Hexagonal AuCd5 from first principles

AuCd5 was built from AuAg5 (P-62m) by replacing Ag by Cd.

r2SCAN: meta-GGA DFT (our DFT code), gave the structure
PBEsol: plane-wave DFT (our DFT code), relaxed for itself

Computing times, on virtual CPUs of a shared AMD EPYC server
Method | k-points | One run
r2SCAN (our DFT code) | 9×9×8 | 79 s on 1 CPU
PBEsol (our DFT code) | 9×9×8 | 48 s on 1 CPU
MS0 (VASP) | 9×9×8 | not given
SCAN (GPAW) | 9×9×8 | not given
HSE06 (our DFT code) | 7×7×7 | 59 s on 6 CPUs
HISS (our DFT code) | 7×7×7 | 63 s on 6 CPUs
One run is the wall time to compute the 6-atom cell from scratch, at fixed geometry with those k-points, plus any analysis of its bands, orbitals and charges, which differs between methods.

The plasma energy is the unscreened one, from the bands' slopes on the Fermi surface, which was sampled on a fine grid of its own, and not on the k-mesh. It is not the plasmon's energy, which is shifted by transitions between bands. Among metals that have been measured, Drude fits to optical data mostly come within 10% of such values for simple and noble metals. They are up to about 40% lower for transition metals and their compounds, and lower still for strongly correlated ones. The mean over directions is a root mean square. Spin-orbit coupling can matter with Au: in tests on metals with 5d elements, it lowered the plasma energy by 5% typically and 17% at most. The resistivity is only the part that phonons cause in a perfect, ordered crystal, by the Boltzmann equation with harmonic phonons and no thermal expansion. In tests, half of 74 compounds measured 1.1 to 2 times r2SCAN's value, or 1.2 to 2.1 times PBEsol's, in part from their defects. A quarter measured more, carbides often several times as much, and a few about a third less than was computed. Spin-orbit coupling is left out, and can matter with Au: in tests with Ta, W, Re, Ir and Pt, leaving it out put the resistivity 4 to 36% low. The mean over directions is the inverse of the mean conductivity, and is near a polycrystal's value.

Property | Method and value
Formation energy (eV/atom) | r2SCAN gives −0.082, PBEsol gives −0.081
Volume per atom (Å³) | r2SCAN gives 20.12, PBEsol gives 19.46
Resistivity from phonons at 300 K (mean over directions), in μΩ cm | r2SCAN gives 7.49, PBEsol gives 6.37
Drude plasma energy (mean over directions), in eV | r2SCAN gives 7.13, PBEsol gives 7.12

It has no band gap in r2SCAN, and the states at the Fermi level are mainly Cd p and Cd s. It has none in HSE06 or HISS either. The machine-learned potential PET-OMat-S has no result, as it relaxes the crystal to another structure.

At 0 K, r2SCAN finds no imaginary vibration in a supercell of 72 atoms.

data_AuCd5
_symmetry_space_group_name_H-M 'P-62m'
_symmetry_Int_Tables_number 189
_cell_length_a 5.375
_cell_length_b 5.375
_cell_length_c 4.824
_cell_angle_alpha 90
_cell_angle_beta 90
_cell_angle_gamma 120
loop_
_atom_site_label
_atom_site_fract_x
_atom_site_fract_y
_atom_site_fract_z
Cd1 0.3333 0.6667 0
Cd2 0 0.6754 0.5
Au1 0 0 0